ZrNi2Zn3 (P6/mmm)

The starting structure is a calculated one from the Alexandria database (agm002348421).

How was it computed?
The geometry is from r2SCAN (500 eV cutoff) under symmetry constraints. Values from PBEsol follow a separate relaxation.

Computing times, on virtual CPUs of a shared AMD EPYC server
Method | k-points | One run
r2SCAN | 8×8×9 | 31 s on 1 CPU
PBEsol | 8×8×9 | 20 s on 1 CPU
r2SCAN+rVV10 | 8×8×9 | 17 s on 1 CPU
HSE06 | 7×7×7 | 39 s on 4 CPUs
PBEsol+DMFT (w2dynamics) | 12×12×12 | not given
One run is the wall time to compute the 6-atom cell from scratch, at fixed geometry with those k-points, plus any analysis of its bands, orbitals and charges, which differs between methods. DMFT's k-points and times are for primitive cells, which can have fewer atoms, and one run covers its bands and all the iterations of its loop.

The properties listed below are for a state with no moment on Ni. The plasma energy is the unscreened one, from the bands' slopes on the Fermi surface, which was sampled on a fine grid of its own, and not on the k-mesh. It is not the plasmon's energy, which is shifted by transitions between bands. Among metals that have been measured, Drude fits to optical data mostly come within 10% of such values for simple and noble metals. They are up to about 40% lower for transition metals and their compounds, and lower still for strongly correlated ones. The mean over directions is a root mean square. The resistivity is only the part that phonons cause in a perfect, ordered crystal, by the Boltzmann equation with harmonic phonons and no thermal expansion. In tests, half of 74 compounds measured 1.1 to 2 times r2SCAN's value, or 1.2 to 2.1 times PBEsol's, in part from their defects. A quarter measured more, carbides often several times as much, and a few about a third less than was computed. The mean over directions is the inverse of the mean conductivity, and is near a polycrystal's value.

What does the calculation predict?
Method | Formation energy (eV/atom) | Volume per atom (Å³) | Resistivity from phonons at 300 K (mean over directions), in μΩ cm | Drude plasma energy (mean over directions), in eV
r2SCAN | −0.356 | 13.98 | 31.1 | 4.44
PBEsol | −0.355 | 13.79 | 28.9 | 4.37

It has no band gap in r2SCAN, and the states at the Fermi level are mainly Zr d and Ni d. It has none in HSE06 either. Dynamical mean-field theory (PBEsol+DMFT in w2dynamics; U = 8.5 eV and J = 0.93 eV on Ni d) describes the paramagnet at 600 K. Such results depend on U and J. The paramagnet is a Fermi liquid. It has a mass enhancement of 1.1 and no large unscreened d moment.

What is known of its stability?
At 0 K, r2SCAN finds no imaginary vibration in a supercell of 162 atoms.

Where are the atoms?
data_ZrNi2Zn3
_symmetry_space_group_name_H-M 'P6/mmm'
_symmetry_Int_Tables_number 191
_cell_length_a 4.877
_cell_length_b 4.877
_cell_length_c 4.073
_cell_angle_alpha 90
_cell_angle_beta 90
_cell_angle_gamma 120
loop_
_atom_site_label
_atom_site_fract_x
_atom_site_fract_y
_atom_site_fract_z
Ni1 0.3333 0.6667 0
Zn1 0 0.5 0.5
Zr1 0 0 0